Relaxed structures: HfIn2

In HfIn2, a fraction x of the Hf atoms was replaced by Ta. Every composition used one cell of 12 atoms with 4 of these sites, and the atoms and the lattice relaxed.

HfIn2 (P4/mmm), relaxed in BEEF-vdW (VASP):
{"group": "P4/mmm", "cell": {"a": 3.156, "c": 7.363}, "sites": [["Hf", "1a", 0, 0, 0], ["In", "2h", 0.5, 0.5, 0.3019]]}

HfIn2 (P4/mmm), relaxed in r2SCAN+SOC (our DFT code):
{"group": "P4/mmm", "cell": {"a": 3.109, "c": 7.272}, "sites": [["Hf", "1a", 0, 0, 0], ["In", "2h", 0.5, 0.5, 0.3029]]}

HfIn2 (P4/mmm), relaxed in HSE03 (our DFT code):
{"group": "P4/mmm", "cell": {"a": 3.126, "c": 7.293}, "sites": [["Hf", "1a", 0, 0, 0], ["In", "2h", 0.5, 0.5, 0.3031]]}

Hf3TaIn8 (I4/mmm), relaxed in PBEsol (our DFT code):
{"group": "I4/mmm", "cell": {"a": 6.056, "c": 14.548}, "sites": [["Hf", "2b", 0, 0, 0.5], ["Hf", "4c", 0, 0.5, 0], ["In", "16m", 0.2485, 0.2485, 0.1522], ["Ta", "2a", 0, 0, 0]]}

Hf3TaIn8 (I4/mmm), relaxed in r2SCAN+SOC (our DFT code):
{"group": "I4/mmm", "cell": {"a": 6.117, "c": 14.61}, "sites": [["Hf", "2b", 0, 0, 0.5], ["Hf", "4c", 0, 0.5, 0], ["In", "16m", 0.2484, 0.2484, 0.1519], ["Ta", "2a", 0, 0, 0]]}

Hf3TaIn8 (I4/mmm), relaxed in HSE03 (our DFT code):
{"group": "I4/mmm", "cell": {"a": 6.136, "c": 14.665}, "sites": [["Hf", "2b", 0, 0, 0.5], ["Hf", "4c", 0, 0.5, 0], ["In", "16m", 0.2482, 0.2482, 0.1521], ["Ta", "2a", 0, 0, 0]]}

HfTaIn4 (P4/mmm), relaxed in PBEsol (our DFT code):
{"group": "P4/mmm", "cell": {"a": 4.244, "c": 7.253}, "sites": [["Hf", "1c", 0.5, 0.5, 0], ["In", "4i", 0, 0.5, 0.3044], ["Ta", "1a", 0, 0, 0]]}

HfTaIn4 (P4/mmm), relaxed in BEEF-vdW (VASP):
{"group": "P4/mmm", "cell": {"a": 4.337, "c": 7.393}, "sites": [["Hf", "1c", 0.5, 0.5, 0], ["In", "4i", 0, 0.5, 0.3033], ["Ta", "1a", 0, 0, 0]]}

HfTaIn4 (P4/mmm), relaxed in r2SCAN+SOC (our DFT code):
{"group": "P4/mmm", "cell": {"a": 4.278, "c": 7.301}, "sites": [["Hf", "1c", 0.5, 0.5, 0], ["In", "4i", 0, 0.5, 0.3041], ["Ta", "1a", 0, 0, 0]]}

HfTaIn4 (P4/mmm), relaxed in HSE03 (our DFT code):
{"group": "P4/mmm", "cell": {"a": 4.286, "c": 7.326}, "sites": [["Hf", "1c", 0.5, 0.5, 0], ["In", "4i", 0, 0.5, 0.3044], ["Ta", "1a", 0, 0, 0]]}

HfTaIn4 (P4/mmm), relaxed in HSE06 (our DFT code):
{"group": "P4/mmm", "cell": {"a": 4.28, "c": 7.32}, "sites": [["Hf", "1c", 0.5, 0.5, 0], ["In", "4i", 0, 0.5, 0.3045], ["Ta", "1a", 0, 0, 0]]}

HfTa3In8 (I4/mmm), relaxed in PBEsol (our DFT code):
{"group": "I4/mmm", "cell": {"a": 5.958, "c": 14.432}, "sites": [["Hf", "2b", 0, 0, 0.5], ["In", "16m", 0.2488, 0.2488, 0.152], ["Ta", "2a", 0, 0, 0], ["Ta", "4c", 0, 0.5, 0]]}

HfTa3In8 (I4/mmm), relaxed in r2SCAN+SOC (our DFT code):
{"group": "I4/mmm", "cell": {"a": 6.008, "c": 14.508}, "sites": [["Hf", "2b", 0, 0, 0.5], ["In", "16m", 0.2487, 0.2487, 0.1519], ["Ta", "2a", 0, 0, 0], ["Ta", "4c", 0, 0.5, 0]]}

HfTa3In8 (I4/mmm), relaxed in HSE03 (our DFT code):
{"group": "I4/mmm", "cell": {"a": 6.015, "c": 14.549}, "sites": [["Hf", "2b", 0, 0, 0.5], ["In", "16m", 0.2486, 0.2486, 0.1521], ["Ta", "2a", 0, 0, 0], ["Ta", "4c", 0, 0.5, 0]]}

TaIn2 (P4/mmm), relaxed in r2SCAN (our DFT code):
{"group": "P4/mmm", "cell": {"a": 2.99, "c": 7.202}, "sites": [["In", "2h", 0.5, 0.5, 0.3026], ["Ta", "1a", 0, 0, 0]]}

TaIn2 (P4/mmm), relaxed in PBEsol (our DFT code):
{"group": "P4/mmm", "cell": {"a": 2.967, "c": 7.157}, "sites": [["In", "2h", 0.5, 0.5, 0.3027], ["Ta", "1a", 0, 0, 0]]}

TaIn2 (P4/mmm), relaxed in r2SCAN+SOC (our DFT code):
{"group": "P4/mmm", "cell": {"a": 2.991, "c": 7.193}, "sites": [["In", "2h", 0.5, 0.5, 0.3024], ["Ta", "1a", 0, 0, 0]]}

TaIn2 (P4/mmm), relaxed in HSE03 (our DFT code):
{"group": "P4/mmm", "cell": {"a": 2.992, "c": 7.211}, "sites": [["In", "2h", 0.5, 0.5, 0.3027], ["Ta", "1a", 0, 0, 0]]}

TaIn2 (P4/mmm), relaxed in HSE06 (our DFT code):
{"group": "P4/mmm", "cell": {"a": 2.989, "c": 7.202}, "sites": [["In", "2h", 0.5, 0.5, 0.3028], ["Ta", "1a", 0, 0, 0]]}
